Relaxed structures: MoSSe

In MoSSe, every Mo atom was replaced by Zr or W. Each began in the structure of MoSSe, and the atoms and the lattice relaxed within its symmetry.

ZrSSe (P3m1), relaxed in PBE+D3(BJ) (VASP):
{"group": "P3m1", "cell": {"a": 3.601, "c": 24.557}, "sites": [["S", "1a", 0, 0, 0.1862], ["S", "1a", 0, 0, 0.6957], ["S", "1c", "2/3", "1/3", 0.8104], ["S", "1c", "2/3", "1/3", 0.9367], ["Se", "1a", 0, 0, 0.054], ["Se", "1a", 0, 0, 0.5635], ["Se", "1c", "2/3", "1/3", 0.3039], ["Se", "1c", "2/3", "1/3", 0.4427], ["Zr", "1a", 0, 0, 0.3734], ["Zr", "1a", 0, 0, 0.8736], ["Zr", "1c", "2/3", "1/3", 0.1251], ["Zr", "1c", "2/3", "1/3", 0.6348]]}

ZrSSe (P3m1), held on the lattice of MoSSe, relaxed in PBE+D3(BJ) (VASP):
{"group": "P3m1", "cell": {"a": 3.211, "c": 24.796}, "sites": [["S", "1a", 0, 0, 0.191], ["S", "1a", 0, 0, 0.702], ["S", "1c", "2/3", "1/3", 0.8056], ["S", "1c", "2/3", "1/3", 0.9397], ["Se", "1a", 0, 0, 0.0477], ["Se", "1a", 0, 0, 0.5589], ["Se", "1c", "2/3", "1/3", 0.2979], ["Se", "1c", "2/3", "1/3", 0.4492], ["Zr", "1a", 0, 0, 0.3736], ["Zr", "1a", 0, 0, 0.8727], ["Zr", "1c", "2/3", "1/3", 0.1251], ["Zr", "1c", "2/3", "1/3", 0.6367]]}
